Relaxed structures: Fe5Co3B8

The amount of Mn in Fe5Co3B8 was varied, by putting it in place of one Fe atom (site 2 of 5) in cells of 32 and 16 atoms. In each cell the atoms and the lattice relaxed.

Mn substituting for Fe (site 2 of 5) in Fe5Co3B8 (Pmm2), 10% Mn, spin-polarized, relaxed in PBEsol:
32
Lattice="-2.8326 2.9811 0 -2.8326 -2.9811 0 2.8326 0 14.5638" pbc="T T T"
B -4.249 0.003 0.582
B -1.416 -0.003 0.582
Co -2.828 -1.491 1.018
Co -2.837 1.491 1.018
Fe -4.249 -0.001 2.632
Fe -1.416 0.001 2.632
B -2.831 -1.491 3.122
B -2.834 1.491 3.122
B -2.833 0 4.181
B 0 0 4.181
Co -1.416 -1.491 4.641
Co -1.416 1.491 4.641
Fe -2.833 0 6.253
Fe 0 0 6.253
B -1.416 -1.491 6.741
B -1.416 1.491 6.736
B -1.416 -0.002 7.8
B 1.416 0.002 7.8
Fe 0.008 -1.491 8.296
Fe -0.008 1.491 8.296
Co -1.416 -0.01 9.909
Co 1.416 0.01 9.909
B 0.012 -1.491 10.349
B -0.012 1.491 10.349
B -2.833 0 11.403
B 0 0 11.403
Fe -1.416 1.491 11.945
Mn -1.416 -1.491 11.966
Fe -2.833 0 13.538
Fe 0 0 13.538
B -1.416 -1.491 14.107
B -1.416 1.491 14.076

Mn substituting for Fe (site 2 of 5) in Fe5Co3B8 (Pmm2), 20% Mn, spin-polarized, relaxed in PBEsol:
16
Lattice="2.8364 0 0 0 2.9808 0 0 0 14.5787" pbc="T T T"
B 1.418 0 0.592
Co 0 1.49 1.024
Fe 1.418 0 2.639
B 0 1.49 3.129
B 0 0 4.187
Co 1.418 1.49 4.646
Fe 0 0 6.257
B 1.418 1.49 6.743
B 1.418 0 7.804
Fe 0 1.49 8.299
Co 1.418 0 9.912
B 0 1.49 10.354
B 0 0 11.401
Mn 1.418 1.49 11.972
Fe 0 0 13.55
B 1.418 1.49 14.12
